Relaxed structures: Co3AlC

One point defect at a time was put into Co3AlC: C vacancy; Co-on-Al antisite. The perfect cell has 35 atoms. Its lattice was held, and the atoms relaxed.

Co3AlC (Pm-3m), relaxed in PBEsol:
{"group": "Pm-3m", "cell": {"a": 3.679}, "sites": [["Al", "1a", 0, 0, 0], ["C", "1b", 0.5, 0.5, 0.5], ["Co", "3c", 0, 0.5, 0.5]]}

A neutral C vacancy in Co3AlC (Pm-3m), 35-atom cell, spin-polarized, relaxed in PBEsol:
{"group": "R-3", "cell": {"a": 13.764, "c": 6.371}, "sites": [["Al", "3a", 0, 0, 0], ["Al", "18f", 0.047, 0.2358, 0.6657], ["C", "18f", 0.0444, 0.232, 0.177], ["Co", "9e", 0, 0.5, 0], ["Co", "18f", 0.0217, 0.6184, 0.3288], ["Co", "18f", 0.0219, 0.1141, 0.34], ["Co", "18f", 0.0731, 0.8581, 0.999]]}

A neutral C vacancy in Co3AlC (Pm-3m), 35-atom cell, spin-polarized, relaxed in r2SCAN (doubtful):
{"group": "R-3", "cell": {"a": 13.79, "c": 6.384}, "sites": [["Al", "3a", 0, 0, 0], ["Al", "18f", 0.0469, 0.2353, 0.6651], ["C", "18f", 0.0447, 0.2324, 0.1761], ["Co", "9e", 0, 0.5, 0], ["Co", "18f", 0.0215, 0.6188, 0.33], ["Co", "18f", 0.0224, 0.1146, 0.3387], ["Co", "18f", 0.0737, 0.8574, 0.9987]]}

A neutral Co-on-Al antisite in Co3AlC (Pm-3m), 35-atom cell, spin-polarized, relaxed in PBEsol:
{"group": "R-3", "cell": {"a": 13.764, "c": 6.371}, "sites": [["Al", "18f", 0.0476, 0.2382, 0.6668], ["C", "3b", 0, 0, 0.5], ["C", "18f", 0.0476, 0.2378, 0.1665], ["Co", "3a", 0, 0, 0], ["Co", "9e", 0, 0.5, 0], ["Co", "18f", 0.0238, 0.6192, 0.3333], ["Co", "18f", 0.0239, 0.1186, 0.3325], ["Co", "18f", 0.0714, 0.8574, 0.9999]]}

A neutral Co-on-Al antisite in Co3AlC (Pm-3m), 35-atom cell, spin-polarized, relaxed in r2SCAN (doubtful):
{"group": "R-3", "cell": {"a": 13.79, "c": 6.384}, "sites": [["Al", "18f", 0.0475, 0.2378, 0.6672], ["C", "3b", 0, 0, 0.5], ["C", "18f", 0.0475, 0.2376, 0.166], ["Co", "3a", 0, 0, 0], ["Co", "9e", 0, 0.5, 0], ["Co", "18f", 0.0241, 0.12, 0.3354], ["Co", "18f", 0.0244, 0.6201, 0.3312], ["Co", "18f", 0.0724, 0.8557, 0.9995]]}
